Relaxed structures: WMo3S4Te4

In WMo3S4Te4, one Mo atom in 6 (site 3 of 3) was replaced by In, Sb or Ta. All runs used one cell of 24 atoms, in which the atoms and the lattice relaxed.

WMo3S4Te4 (Pm), relaxed in r2SCAN+rVV10 (VASP):
{"group": "Pm", "cell": {"a": 5.773, "b": 3.349, "c": 13.693, "beta": 90.02}, "sites": [["Mo", "1a", 0.3349, 0, 0.7422], ["Mo", "1b", 0.1674, 0.5, 0.2671], ["Mo", "1b", 0.8341, 0.5, 0.7427], ["S", "1a", 0.3323, 0, 0.3758], ["S", "1a", 0.6667, 0, 0.8483], ["S", "1b", 0.1665, 0.5, 0.6367], ["S", "1b", 0.8326, 0.5, 0.3753], ["Te", "1a", 0.3335, 0, 0.1291], ["Te", "1a", 0.6681, 0, 0.6018], ["Te", "1b", 0.1686, 0.5, 0.8822], ["Te", "1b", 0.8309, 0.5, 0.1296], ["W", "1a", 0.6645, 0, 0.2691]]}

In substituting for Mo (site 3 of 3) in WMo3S4Te4 (Pm), 1 in 6, spin-polarized, relaxed in rev-vdW-DF2 (VASP):
24
Lattice="5.8817 -3.3925 0.004 -5.8817 -3.3925 -0.004 -0.0137 -3.3925 -13.5995" pbc="T T T"
Te 1.002 -8.48 -11.835
Te -1.951 -6.785 -11.841
Te 3.919 -6.785 -11.832
Te 1.002 -5.09 -11.835
Mo -0.977 -8.484 -9.949
W -3.897 -6.785 -9.922
W 1.978 -6.785 -9.91
Mo -0.977 -5.086 -9.949
S -1.949 -6.785 -8.472
S -4.893 -5.094 -8.483
S 0.989 -5.083 -8.479
S -1.95 -3.392 -8.468
Te 1.739 -6.785 -5.588
Te 1.963 -3.392 -5.412
S -0.927 -5.207 -5.003
S 4.954 -4.971 -4.999
In -2.019 -3.392 -3.59
Mo 0.939 -5.079 -3.497
Mo 3.946 -3.392 -3.526
Mo 0.939 -1.706 -3.497
S -4.05 -3.392 -2.063
S 1.949 -3.392 -2.103
Te -0.947 -5.186 -1.47
Te -0.947 -1.599 -1.47

Sb substituting for Mo (site 3 of 3) in WMo3S4Te4 (Pm), 1 in 6, relaxed in rev-vdW-DF2 (VASP):
24
Lattice="5.9136 -3.377 0.0129 -5.9136 -3.377 -0.0129 -0.0357 -3.377 -13.6253" pbc="T T T"
Te -2.018 -6.754 -11.856
Te 0.952 -8.441 -11.837
Te 3.881 -6.754 -11.829
Te 0.952 -5.067 -11.837
Mo -1.039 -8.442 -9.962
Mo -1.039 -5.066 -9.962
W -3.97 -6.754 -9.939
W 1.934 -6.754 -9.915
S -2.019 -6.754 -8.481
S -4.983 -5.073 -8.493
S 0.93 -5.058 -8.48
S -2.021 -3.377 -8.478
Te 1.763 -6.754 -5.577
Te 1.974 -3.377 -5.397
S -0.864 -5.229 -5.067
S 5.049 -4.902 -5.054
Sb -1.996 -3.377 -3.735
Mo 0.994 -5.104 -3.491
Mo 3.936 -3.377 -3.511
Mo 0.994 -1.65 -3.491
S 1.97 -3.377 -2.109
S -4.007 -3.377 -2.024
Te -0.9 -5.236 -1.489
Te -0.9 -1.518 -1.489

Ta substituting for Mo (site 3 of 3) in WMo3S4Te4 (Pm), 1 in 6, relaxed in rev-vdW-DF2 (VASP):
24
Lattice="5.8008 -3.3501 0.0118 -5.8008 -3.3501 -0.0118 -0.0313 -3.3501 -13.5354" pbc="T T T"
Te 0.966 -8.375 -11.816
Te -1.949 -6.7 -11.826
Te 3.849 -6.7 -11.813
Te 0.966 -5.025 -11.816
Mo -0.987 -8.375 -9.917
W -3.871 -6.7 -9.891
W 1.928 -6.7 -9.877
Mo -0.987 -5.025 -9.917
S -1.944 -6.7 -8.425
S -4.855 -5.027 -8.436
S 0.946 -5.024 -8.424
S -1.945 -3.35 -8.425
Te 1.891 -6.7 -5.447
Te 1.927 -3.35 -5.419
S -0.979 -5.047 -4.967
S 4.822 -5.004 -4.956
Mo 0.944 -5.018 -3.483
Ta -1.958 -3.35 -3.508
Mo 3.84 -3.35 -3.475
Mo 0.944 -1.682 -3.483
S -3.905 -3.35 -2.017
S 1.912 -3.35 -2.021
Te -0.966 -5.042 -1.532
Te -0.966 -1.658 -1.532

Ta substituting for Mo (site 3 of 3) in WMo3S4Te4 (Pm), 1 in 6, relaxed in r2SCAN+rVV10 (VASP):
24
Lattice="5.8127 -3.3544 0.0061 -5.8127 -3.3544 -0.0061 -0.0177 -3.3544 -13.6722" pbc="T T T"
Te 0.979 -8.386 -11.89
Te -1.943 -6.709 -11.901
Te 3.867 -6.709 -11.894
Te 0.979 -5.032 -11.89
Mo -0.977 -8.386 -10.012
W -3.865 -6.709 -9.989
W 1.946 -6.709 -9.981
Mo -0.977 -5.031 -10.012
S -1.939 -6.709 -8.535
S -4.846 -5.033 -8.545
S 0.966 -5.03 -8.539
S -1.94 -3.354 -8.534
Te 1.897 -6.709 -5.477
Te 1.932 -3.354 -5.452
S -0.983 -5.053 -4.988
S 4.83 -5.011 -4.982
Mo 0.946 -5.022 -3.529
Ta -1.959 -3.354 -3.545
Mo 3.847 -3.354 -3.517
Mo 0.946 -1.687 -3.529
S -3.911 -3.354 -2.077
S 1.918 -3.354 -2.082
Te -0.963 -5.049 -1.582
Te -0.963 -1.66 -1.582
